Relaxed structures: CdSc2O4

One point defect at a time was put into CdSc2O4: Sc vacancy; Sc-on-Cd antisite. The perfect cell has 28 atoms. Its lattice was held, and the atoms relaxed.

CdSc2O4 (Fd-3m), relaxed in PBEsol (Quantum ESPRESSO):
{"group": "Fd-3m", "origin": 2, "cell": {"a": 8.964}, "sites": [["Cd", "8a", 0.125, 0.125, 0.125], ["O", "32e", 0.0157, 0.0157, 0.7343], ["Sc", "16d", 0, 0, 0.5]]}

A neutral Sc vacancy in CdSc2O4 (Fd-3m), 28-atom cell, spin-polarized, relaxed in r2SCAN (VASP):
{"group": "P2/m", "cell": {"a": 6.384, "b": 6.384, "c": 9.029, "beta": 90.0}, "sites": [["Cd", "2m", 0.2498, 0, 0.8735], ["Cd", "2n", 0.2527, 0.5, 0.6372], ["O", "2m", 0.031, 0, 0.2647], ["O", "2m", 0.4588, 0, 0.2464], ["O", "2n", 0.0324, 0.5, 0.2314], ["O", "2n", 0.4682, 0.5, 0.2326], ["O", "4o", 0.2144, 0.2448, 0.4815], ["O", "4o", 0.2494, 0.2827, 0.0134], ["Sc", "1b", 0, 0.5, 0], ["Sc", "1c", 0, 0, 0.5], ["Sc", "1e", 0.5, 0.5, 0], ["Sc", "4o", 0.2546, 0.2447, 0.2474]]}

A neutral Sc vacancy in CdSc2O4 (Fd-3m), 28-atom cell, spin-polarized, relaxed in PBEsol (Quantum ESPRESSO):
{"group": "P2/m", "cell": {"a": 6.339, "b": 6.339, "c": 8.964, "beta": 90.0}, "sites": [["Cd", "2m", 0.2488, 0, 0.8744], ["Cd", "2n", 0.2508, 0.5, 0.6329], ["O", "2m", 0.0311, 0, 0.2633], ["O", "2m", 0.4582, 0, 0.2414], ["O", "2n", 0.0318, 0.5, 0.2305], ["O", "2n", 0.4699, 0.5, 0.2333], ["O", "4o", 0.2135, 0.2434, 0.4802], ["O", "4o", 0.2495, 0.2831, 0.014], ["Sc", "1b", 0, 0.5, 0], ["Sc", "1c", 0, 0, 0.5], ["Sc", "1e", 0.5, 0.5, 0], ["Sc", "4o", 0.2541, 0.2464, 0.2505]]}

A neutral Sc-on-Cd antisite in CdSc2O4 (Fd-3m), 28-atom cell, spin-polarized, relaxed in r2SCAN (VASP):
{"group": "P-4m2", "cell": {"a": 6.384, "c": 9.029}, "sites": [["Cd", "1c", 0.5, 0.5, 0.5], ["Cd", "2g", 0, 0.5, 0.7466], ["O", "4j", 0, 0.2179, 0.6076], ["O", "4j", 0, 0.263, 0.1287], ["O", "4k", 0.214, 0.5, 0.353], ["O", "4k", 0.2821, 0.5, 0.8904], ["Sc", "1a", 0, 0, 0], ["Sc", "4j", 0, 0.2495, 0.3754], ["Sc", "4k", 0.2527, 0.5, 0.1236]]}

A neutral Sc-on-Cd antisite in CdSc2O4 (Fd-3m), 28-atom cell, spin-polarized, relaxed in PBEsol (Quantum ESPRESSO):
{"group": "P-4m2", "cell": {"a": 6.339, "c": 8.964}, "sites": [["Cd", "1c", 0.5, 0.5, 0.5], ["Cd", "2g", 0, 0.5, 0.7466], ["O", "4j", 0, 0.2177, 0.6074], ["O", "4j", 0, 0.2629, 0.1287], ["O", "4k", 0.2141, 0.5, 0.3532], ["O", "4k", 0.2824, 0.5, 0.8904], ["Sc", "1a", 0, 0, 0], ["Sc", "4j", 0, 0.2495, 0.3753], ["Sc", "4k", 0.2526, 0.5, 0.1236]]}
